Relaxed structures: Ga2S2Te

Films of Ga2S2Te with (100) faces were cut to different thicknesses. Each has the bulk's composition, and bare surfaces. Indices refer to the conventional cell of the ordered crystal (I41md). The in-plane lattice was held at the bulk's, and all atoms relaxed.

The (100) surface of Ga2S2Te (I41md), 7.2 Å film, relaxed in PBE:
20
Lattice="7.2257 0 0 0 10.3557 0 0 0 20.0671" pbc="T T F"
Ga 0 2.264 6.124
S 3.613 4.533 7.335
S 1.765 1.311 7.829
S 5.461 1.311 7.829
Te 3.613 7.008 8.553
Ga 2.115 3.4 8.744
Ga 5.111 3.4 8.744
Ga 0 0.634 9.194
S 0 8.628 9.47
Te 0 4.447 9.875
Te 3.613 9.625 10.192
S 3.613 3.451 10.597
Ga 3.613 5.812 10.873
Ga 1.498 8.578 11.323
Ga 5.728 8.578 11.323
Te 0 1.83 11.514
S 1.848 6.489 12.238
S 5.378 6.489 12.238
S 0 9.711 12.732
Ga 3.613 7.442 13.944

The (100) surface of Ga2S2Te (I41md), 7.2 Å film, relaxed in r2SCAN+rVV10:
20
Lattice="7.0781 0 0 0 10.1206 0 0 0 20.0671" pbc="T T F"
Ga 0 2.367 6.265
S 3.539 4.432 7.335
S 1.733 1.237 7.831
S 5.345 1.237 7.831
Te 3.539 6.863 8.582
Ga 2.074 3.3 8.728
Ga 5.004 3.3 8.728
Ga 0 0.58 9.199
S 0 8.379 9.501
Te 0 4.403 9.783
Te 3.539 9.464 10.284
S 3.539 3.319 10.566
Ga 3.539 5.641 10.868
Ga 1.465 8.36 11.339
Ga 5.613 8.36 11.339
Te 0 1.802 11.485
S 1.806 6.297 12.236
S 5.272 6.297 12.236
S 0 9.492 12.732
Ga 3.539 7.428 13.802

The (100) surface of Ga2S2Te (I41md), 10.8 Å film, relaxed in PBE (doubtful: the cell's symmetry or starting geometry may have kept it from a lower structure):
30
Lattice="7.2257 0 0 0 10.3557 0 0 0 23.6814" pbc="T T F"
S 3.613 3.672 6.278
Ga 0 1.756 6.589
Te 0 4.743 7.245
Ga 2.159 3.461 7.99
Ga 5.067 3.461 7.99
S 1.75 1.161 8.236
S 5.476 1.161 8.236
Te 3.613 8.464 8.928
Ga 0 0.826 9.763
S 3.613 3.962 9.782
S 0 8.824 10.06
Ga 3.613 6.241 10.24
Te 0 2.375 11.841
S 1.842 6.139 11.841
S 5.383 6.139 11.841
Ga 1.463 8.386 11.841
Ga 5.763 8.386 11.841
Te 3.613 9.808 11.841
Ga 3.613 6.241 13.441
S 0 8.824 13.621
Ga 0 0.826 13.918
S 3.613 3.962 13.899
Te 3.613 8.464 14.753
S 1.75 1.161 15.446
S 5.476 1.161 15.446
Ga 2.159 3.461 15.691
Ga 5.067 3.461 15.691
Te 0 4.743 16.437
Ga 0 1.756 17.093
S 3.613 3.672 17.403

The (100) surface of Ga2S2Te (I41md), 10.8 Å film, relaxed in r2SCAN+rVV10 (doubtful: the cell's symmetry or starting geometry may have kept it from a lower structure):
30
Lattice="7.0781 0 0 0 10.1206 0 0 0 23.6814" pbc="T T F"
S 3.539 3.782 6.529
Ga 0 1.852 6.73
Te 0 4.778 7.688
Ga 2.116 3.396 8.206
Ga 4.962 3.396 8.206
S 1.721 1.115 8.273
S 5.357 1.115 8.273
Te 3.539 8.135 8.903
Ga 0 0.78 9.796
S 3.539 3.727 10.007
S 0 8.596 10.082
Ga 3.539 6.002 10.285
Te 0 2.336 11.841
S 1.767 5.964 11.841
S 5.312 5.964 11.841
Ga 1.442 8.183 11.841
Ga 5.636 8.183 11.841
Te 3.539 9.619 11.841
Ga 3.539 6.002 13.396
S 0 8.596 13.6
S 3.539 3.727 13.674
Ga 0 0.78 13.886
Te 3.539 8.135 14.778
S 1.721 1.115 15.409
S 5.357 1.115 15.409
Ga 2.116 3.396 15.475
Ga 4.962 3.396 15.475
Te 0 4.778 15.994
Ga 0 1.852 16.951
S 3.539 3.782 17.152

The (100) surface of Ga2S2Te (I41md), 14.5 Å film, relaxed in PBE:
40
Lattice="7.2257 0 0 0 10.3557 0 0 0 27.2958" pbc="T T F"
Ga 0 2.085 6.297
S 3.613 4.376 7.033
Te 3.613 6.673 7.904
S 1.764 1.232 8.12
S 5.461 1.232 8.12
Te 0 5.054 8.39
Ga 2.018 3.438 8.601
Ga 5.208 3.438 8.601
Ga 0 0.863 9.598
S 0 8.907 9.993
S 3.613 3.591 10.341
Ga 3.613 5.9 10.419
Te 3.613 10.31 11.65
Te 0 2.505 11.67
Ga 1.604 8.696 11.743
Ga 5.622 8.696 11.743
S 1.883 6.389 11.925
S 5.343 6.389 11.925
S 0 9.016 13.457
Ga 3.613 6.15 13.563
Ga 0 0.972 13.732
S 3.613 3.838 13.839
S 1.73 1.211 15.371
S 5.495 1.211 15.371
Ga 2.009 3.518 15.553
Ga 5.217 3.518 15.553
Te 0 5.133 15.646
Te 3.613 7.683 15.625
Ga 0 0.722 16.877
S 0 8.769 16.954
S 3.613 3.729 17.302
Ga 3.613 6.041 17.698
Ga 1.595 8.616 18.695
Ga 5.631 8.616 18.695
Te 3.613 10.232 18.906
S 1.848 6.41 19.176
S 5.377 6.41 19.176
Te 0 1.495 19.391
S 0 9.554 20.263
Ga 3.613 7.263 20.999

The (100) surface of Ga2S2Te (I41md), 14.5 Å film, relaxed in r2SCAN+rVV10:
40
Lattice="7.0781 0 0 0 10.1206 0 0 0 27.2958" pbc="T T F"
Ga 0 1.949 6.383
S 3.539 4.344 7.109
Te 3.539 6.616 8.026
S 1.735 1.199 8.192
S 5.343 1.199 8.192
Te 0 5.008 8.539
Ga 1.975 3.389 8.649
Ga 5.103 3.389 8.649
Ga 0 0.85 9.672
S 0 8.689 10.041
S 3.539 3.486 10.376
Ga 3.539 5.759 10.476
Te 0 2.475 11.724
Te 3.539 10.089 11.702
Ga 1.569 8.475 11.781
Ga 5.509 8.475 11.781
S 1.82 6.203 11.959
S 5.258 6.203 11.959
S 0 8.772 13.486
Ga 3.539 5.989 13.562
Ga 0 0.928 13.733
S 3.539 3.712 13.81
S 1.719 1.143 15.337
S 5.359 1.143 15.337
Ga 1.97 3.415 15.515
Ga 5.108 3.415 15.515
Te 0 5.028 15.594
Te 3.539 7.535 15.572
Ga 0 0.699 16.819
S 0 8.547 16.92
S 3.539 3.628 17.255
Ga 3.539 5.911 17.624
Ga 1.564 8.449 18.647
Ga 5.514 8.449 18.647
Te 3.539 10.068 18.756
S 1.804 6.26 19.103
S 5.274 6.26 19.103
Te 0 1.555 19.27
S 0 9.404 20.186
Ga 3.539 7.009 20.913
